Relaxed structures: Au3Cu

The amount of Ga in Au3Cu was varied, by putting it in place of one Cu atom in cells of 32 and 16 atoms. In each cell the atoms and the lattice relaxed.

Ga substituting for Cu in Au3Cu (Pm-3m), 12.5% Ga, relaxed in r2SCAN:
{"group": "Pm-3m", "cell": {"a": 8.042}, "sites": [["Au", "12i", 0, 0.2519, 0.2519], ["Au", "12j", 0.2506, 0.2506, 0.5], ["Cu", "1b", 0.5, 0.5, 0.5], ["Cu", "3c", 0, 0.5, 0.5], ["Cu", "3d", 0, 0, 0.5], ["Ga", "1a", 0, 0, 0]]}

Ga substituting for Cu in Au3Cu (Pm-3m), 12.5% Ga, relaxed in PBEsol:
{"group": "Pm-3m", "cell": {"a": 7.972}, "sites": [["Au", "12i", 0, 0.2518, 0.2518], ["Au", "12j", 0.2506, 0.2506, 0.5], ["Cu", "1b", 0.5, 0.5, 0.5], ["Cu", "3c", 0, 0.5, 0.5], ["Cu", "3d", 0, 0, 0.5], ["Ga", "1a", 0, 0, 0]]}

Ga substituting for Cu in Au3Cu (Pm-3m), 12.5% Ga, relaxed in r2SCAN+SOC:
{"group": "Pm-3m", "cell": {"a": 8.018}, "sites": [["Au", "12i", 0, 0.2517, 0.2517], ["Au", "12j", 0.2506, 0.2506, 0.5], ["Cu", "1b", 0.5, 0.5, 0.5], ["Cu", "3c", 0, 0.5, 0.5], ["Cu", "3d", 0, 0, 0.5], ["Ga", "1a", 0, 0, 0]]}

Ga substituting for Cu in Au3Cu (Pm-3m), 12.5% Ga, relaxed in HSE06:
{"group": "Pm-3m", "cell": {"a": 8.065}, "sites": [["Au", "12i", 0, 0.2515, 0.2515], ["Au", "12j", 0.2504, 0.2504, 0.5], ["Cu", "1b", 0.5, 0.5, 0.5], ["Cu", "3c", 0, 0.5, 0.5], ["Cu", "3d", 0, 0, 0.5], ["Ga", "1a", 0, 0, 0]]}

Ga substituting for Cu in Au3Cu (Pm-3m), 12.5% Ga, relaxed in HISS:
{"group": "Pm-3m", "cell": {"a": 8.055}, "sites": [["Au", "12i", 0, 0.2512, 0.2512], ["Au", "12j", 0.2503, 0.2503, 0.5], ["Cu", "1b", 0.5, 0.5, 0.5], ["Cu", "3c", 0, 0.5, 0.5], ["Cu", "3d", 0, 0, 0.5], ["Ga", "1a", 0, 0, 0]]}

Ga substituting for Cu in Au3Cu (Pm-3m), 25% Ga, relaxed in r2SCAN:
{"group": "Im-3m", "cell": {"a": 8.059}, "sites": [["Au", "24h", 0, 0.2513, 0.2513], ["Cu", "6b", 0, 0, 0.5], ["Ga", "2a", 0, 0, 0]]}

Ga substituting for Cu in Au3Cu (Pm-3m), 25% Ga, relaxed in PBEsol:
{"group": "Im-3m", "cell": {"a": 7.991}, "sites": [["Au", "24h", 0, 0.2512, 0.2512], ["Cu", "6b", 0, 0, 0.5], ["Ga", "2a", 0, 0, 0]]}

Ga substituting for Cu in Au3Cu (Pm-3m), 25% Ga, relaxed in r2SCAN+SOC:
{"group": "Im-3m", "cell": {"a": 8.037}, "sites": [["Au", "24h", 0, 0.2512, 0.2512], ["Cu", "6b", 0, 0, 0.5], ["Ga", "2a", 0, 0, 0]]}

Ga substituting for Cu in Au3Cu (Pm-3m), 25% Ga, relaxed in HSE06:
{"group": "Im-3m", "cell": {"a": 8.079}, "sites": [["Au", "24h", 0, 0.2509, 0.2509], ["Cu", "6b", 0, 0, 0.5], ["Ga", "2a", 0, 0, 0]]}

Ga substituting for Cu in Au3Cu (Pm-3m), 25% Ga, relaxed in HISS:
{"group": "Im-3m", "cell": {"a": 8.068}, "sites": [["Au", "24h", 0, 0.2507, 0.2507], ["Cu", "6b", 0, 0, 0.5], ["Ga", "2a", 0, 0, 0]]}
